Pt3CoO4 (Cc)

The starting structure is that of CdPd3O4 (Pm-3n), with Cd replaced by Co, and Pd replaced by Pt.

Method
VASP relaxed the atoms and the lattice in PBE+U, with PBE PAW potentials (O, Co, Pt), a 520 eV cutoff, Gaussian smearing of 0.05 eV, U = 3.32 eV on Co d and 4×4×4 k-points along the computed cell's own vectors. r2SCAN was run once at that geometry, with no U, from the same starting spins. The spins are collinear and spin–orbit coupling is left out, so no moment has an orbital part. An atom's moment is the part within a sphere round it, so the atoms' moments needn't add up to the cell's. In a test, such moments on V to Ni lay typically 0.2 to 0.4 μB from measured ordered moments. In a test, a search of spin orders like the one below ended with antiparallel spins for three in four known antiferromagnets, and with parallel ones for seven in eight ferromagnets.

Computing times, on virtual CPUs of a shared Intel Xeon server
Method | k-points | Work | Runs | Total CPU time
PBE+U (VASP) | 4×4×4 | 1 cell of 16 atoms, relaxed | 29 | 20 h
r2SCAN (VASP) | 4×4×4 | 1 cell of 16 atoms, fixed geometry | 1 | 2 h
A total includes any relaxation, mostly from another method's geometry, and further runs for band edges, spin states, other properties or references, whose cells and meshes can differ.

In a metal, r2SCAN tends to overstate moments. The PBE+U formation energy is against the pure elements, each relaxed by the same method but with no U on Co. It includes the fitted corrections of Wang et al. (2021) that the Materials Project uses: −0.687 eV for each O and −1.638 eV for each Co. In a test on known compounds, such values lay typically 0.05 eV per atom from measured enthalpies, and over 0.18 in one case of ten. It doesn't show whether the crystal is stable against other compounds.

Results
Net spin moment of the 16-atom cell: PBE+U gives 5.75 μB, r2SCAN gives 5.70 μB
Formation energy: PBE+U gives −0.723 eV/atom
Volume: PBE+U gives 12.15 Å³ per atom

In PBE+U the state given has parallel spins, and no gap or one of under 0.1 eV. Its spins started with sizes of 4 μB on Co. The crystal was first relaxed from a start with parallel spins, and one other pattern of signs was then tried at that geometry. The first state was taken further. The other had antiparallel spins that cancel, and lay within 1 meV per atom of Co of it, above or below. So small a difference leaves the true order open. While the symmetry was kept, the lowest of these states had partly filled d levels and no gap. So it was relaxed again with no symmetry, which lets the d orbitals fill otherwise. That lowered it by 57 meV per atom, and gave the structure and values here. The orders weren't compared again. Any distortions of under 0.02 Å were then averaged out. The crystal started in the space group Pm-3n and ended in Cc. That change may belong to this one state at 0 K, and need not be seen in a sample.

Structure
The crystal is monoclinic (Cc). Its 16-atom cell in POSCAR format:
Pt3CoO4
1.0
5.8018 0.0033 -0.0033
0.0033 5.7893 -0.0035
-0.0033 -0.0035 5.7893
O Co Pt
8 2 6
Direct
0.7091 0.2743 0.275
0.2221 0.2054 0.7605
0.2233 0.7609 0.2033
0.8105 0.7934 0.7934
0.3105 0.7032 0.7033
0.7221 0.7362 0.2912
0.2091 0.2216 0.2224
0.7233 0.2934 0.7358
0.5394 0.5108 0.508
0.0394 0.9887 0.9859
0.7464 0.0136 0.5138
0.515 0.7491 0.9983
0.015 0.4984 0.7475
0.9854 0.497 0.2471
0.2464 0.9828 0.483
0.4854 0.2496 0.9996

Spin moments in μB, in the same order of atoms:
PBE+U: 0.03 0.05 0.04 0.03 0.03 0.05 0.03 0.04 2.66 2.66 0.00 0.00 0.00 0.00 0.00 0.00
r2SCAN: 0.04 0.06 0.06 0.04 0.04 0.06 0.04 0.06 2.57 2.57 0.03 −0.01 −0.01 −0.01 0.03 −0.01